Relaxed structures: Y3Si6N11

Hydrostatic pressure was applied to Y3Si6N11. The atoms and the lattice relaxed at each pressure.

Y3Si6N11 (P4bm), at 1.5 GPa, relaxed in PBE (VASP):
{"group": "P4bm", "cell": {"a": 9.926, "c": 4.87}, "sites": [["N", "2b", 0, 0.5, 0.0785], ["N", "4c", 0.152, 0.652, 0.6962], ["N", "8d", 0.0794, 0.1817, 0.6557], ["N", "8d", 0.0795, 0.7776, 0.1773], ["Si", "4c", 0.1192, 0.6192, 0.0452], ["Si", "8d", 0.08, 0.7919, 0.5323], ["Y", "2a", 0, 0, 0.9738], ["Y", "4c", 0.1827, 0.3172, 0.9861]]}

Y3Si6N11 (P4bm), at 3 GPa, relaxed in PBE (VASP):
{"group": "P4bm", "cell": {"a": 9.893, "c": 4.852}, "sites": [["N", "2b", 0, 0.5, 0.0831], ["N", "4c", 0.1506, 0.6506, 0.6946], ["N", "8d", 0.0791, 0.7779, 0.1761], ["N", "8d", 0.0801, 0.182, 0.6556], ["Si", "4c", 0.1191, 0.6191, 0.0448], ["Si", "8d", 0.0794, 0.7915, 0.5321], ["Y", "2a", 0, 0, 0.9739], ["Y", "4c", 0.1824, 0.3176, 0.989]]}

Y3Si6N11 (P4bm), at 4.5 GPa, relaxed in PBE (VASP):
{"group": "P4bm", "cell": {"a": 9.861, "c": 4.834}, "sites": [["N", "2b", 0, 0.5, 0.0879], ["N", "4c", 0.149, 0.649, 0.6928], ["N", "8d", 0.0788, 0.7782, 0.1749], ["N", "8d", 0.0809, 0.1823, 0.6554], ["Si", "4c", 0.119, 0.619, 0.0443], ["Si", "8d", 0.0788, 0.791, 0.5318], ["Y", "2a", 0, 0, 0.9738], ["Y", "4c", 0.1821, 0.3179, 0.992]]}
